Relaxed structures: LaB4C2

One point defect at a time was put into LaB4C2: B vacancy (8-fold site); C vacancy. The perfect cell has 28 atoms. Its lattice was held, and the atoms relaxed.

A neutral B vacancy (8-fold site) in LaB4C2 (Amm2), 28-atom cell, relaxed in PBE (VASP):
27
Lattice="-3.9635 0 -5.6755 3.9635 0 -5.6755 -3.9635 -6.0048 0" pbc="T T T"
C -1.982 -4.784 -9.191
C -1.982 -1.332 -9.071
B -0.927 -0.07 -8.686
B 0.84 -0.018 -8.741
La -0.071 -2.947 -8.563
B -1.982 -5.079 -7.632
B 1.982 -0.901 -7.609
C -5.945 -4.183 -6.37
C -1.982 -4.158 -6.36
C 1.982 -1.754 -6.321
C -1.982 -1.711 -6.2
B -4.828 -2.969 -5.884
B 0.865 -2.969 -5.884
B -3.087 -2.931 -5.904
B -0.876 -2.931 -5.904
La -3.867 -0.059 -5.797
La -0.097 -0.059 -5.797
B -1.982 -3.952 -4.789
B -5.945 -3.926 -4.822
B 1.982 -2.019 -4.791
B -1.982 -2.175 -4.698
C -1.982 -4.851 -3.547
C -1.982 -1.233 -3.45
B -0.84 -0.018 -3.065
B 0.927 -0.07 -3.011
La 0.071 -2.947 -2.888
B -1.982 -5.072 -1.991

A neutral C vacancy in LaB4C2 (Amm2), 28-atom cell, relaxed in PBE (VASP):
27
Lattice="-3.9635 0 -5.6755 3.9635 0 -5.6755 -3.9635 -6.0048 0" pbc="T T T"
B -1.982 -3.899 -10.446
C -1.982 -0.93 -9.287
C -1.982 -4.79 -9.167
B 0.862 -0.034 -8.683
B -4.78 -5.987 -8.585
B -5.945 -5.12 -7.626
B -1.982 -5.094 -7.621
B -1.982 -0.899 -7.634
C -5.945 -4.179 -6.358
C -1.982 -1.848 -6.415
C -1.982 -4.266 -6.304
C 1.982 -1.774 -6.331
B -4.818 -2.992 -5.871
B -3.092 -3.002 -5.915
B -0.871 -3.002 -5.915
B 0.855 -2.992 -5.871
La 0 -0.021 -5.703
B -1.982 -3.929 -4.793
B -1.982 -2.098 -4.826
B 1.982 -2.002 -4.782
C -1.982 -1.232 -3.515
B -0.862 -0.034 -3.007
B -3.147 -5.987 -2.91
La -3.886 -3.091 -2.933
La -0.077 -3.091 -2.933
B -1.982 -0.957 -1.962
La 0 -0.021 -0.028
